Crystal record: WZrSiGe3 (C2)

WZrSiGe3 was built from WTiSiGe3 (C2; itself made from TiGe2 by substitution) by replacing Ti by Hf, then replacing Hf by Zr.

How was it computed?
The geometry is from r2SCAN (VASP, 500 eV cutoff) under symmetry constraints. Values from PBEsol (GPAW) and the machine-learned potential PET-OMat-S follow a separate relaxation.

Computing times, on virtual CPUs of a shared Intel Xeon server
Method | k-points | One run
r2SCAN (VASP) | 9×9×8 | not given
r2SCAN (GPAW) | 9×9×8 | 3 min on 8 CPUs
PBEsol (GPAW) | 9×9×8 | 3.6 min on 2 CPUs
MS0 (VASP) | 9×9×8 | not given
PET-OMat-S | n/a | under 1 s on 1 CPU
One run is the wall time to compute the 6-atom cell from scratch, at fixed geometry with those k-points, plus any analysis of its bands, orbitals and charges, which differs between methods.

The density of states is a broadened average over interpolated bands, and can be 20% or more from the value at the Fermi level itself.

Where are the atoms?
The crystal is monoclinic (C2). Its primitive cell in extended XYZ format, in Å:
6
Lattice="2.481 -4.4948 0.0003 2.481 4.4948 0.0003 -2.4805 0 4.3757" pbc="T T T"
Si 2.481 -3.152 0
Zr 2.481 0.01 0
Ge 1.241 3.612 2.188
Ge 2.481 3.134 0
Ge 1.241 0.927 2.188
W 1.241 -2.284 2.188

What is known of its stability?
At 0 K, PET-OMat-S finds no imaginary vibration in a supercell of 48 atoms.

What does the calculation predict?
Property | r2SCAN | PBEsol | PET-OMat-S
Formation energy (eV/atom) | −0.171 | −0.317 | −0.235
Volume per atom (Å³) | 16.27 | 15.83 | 16.35
Bulk modulus (GPa) | n/a | n/a | 137
Density of states at E_F (states/eV per atom) | 0.23 | 0.39 | n/a

It has no band gap in r2SCAN, and the states at the Fermi level are mainly W d and Zr d.